Ba3Hf3Al2 (P-4m2)

The starting structure is that of Nd3In (Pm-3m), with Nd replaced by equal parts of Ba and Hf and In replaced by Al in one ordered arrangement.

Structure relaxed by PBEsol in the program VASP. Also run on that structure: SCAN (VASP). Relaxed separately: the machine-learned potential PET-MAD-S 1.6.

Computing times, on virtual CPUs of a shared server
Method | k-points | One run
PBEsol (VASP) | 8×8×4 | 4.3 min on 2 CPUs
SCAN (VASP) | 8×8×4 | 15 min on 2 CPUs
PET-MAD-S 1.6 | n/a | under 1 s on 1 CPU
One run is the wall time to compute the 8-atom cell from scratch, at fixed geometry with those k-points, plus any analysis of its bands, orbitals and charges, which differs between methods.

A machine-learned potential finds that this structure, once disturbed, distorts and gains at least 203 meV per atom. The density of states is a broadened average over interpolated bands, and can be 20% or more from the value at the Fermi level itself.

Formation energy (eV/atom): PBEsol gives 0.423, PET-MAD-S 1.6 gives 0.429
Volume per atom (Å³): PBEsol gives 27.79, PET-MAD-S 1.6 gives 29.58
Density of states at E_F (states/eV per atom): PBEsol gives 1.24, SCAN gives 1.12

It has no band gap in PBEsol, and the states at the Fermi level are mainly Hf d.

At 0 K, PET-MAD-S 1.6 finds a vibration that is very soft or unstable. In PBEsol it is unstable against its elements.

The crystal is tetragonal (P-4m2). Its primitive cell in extended XYZ format, in Å:
8
Lattice="4.8673 0 0 0 4.8673 0 0 0 9.3856" pbc="T T T"
Al 0 0 0
Al 0 0 4.693
Ba 2.434 2.434 0
Ba 0 2.434 2.385
Ba 2.434 0 7.001
Hf 2.434 0 2.828
Hf 2.434 2.434 4.693
Hf 0 2.434 6.557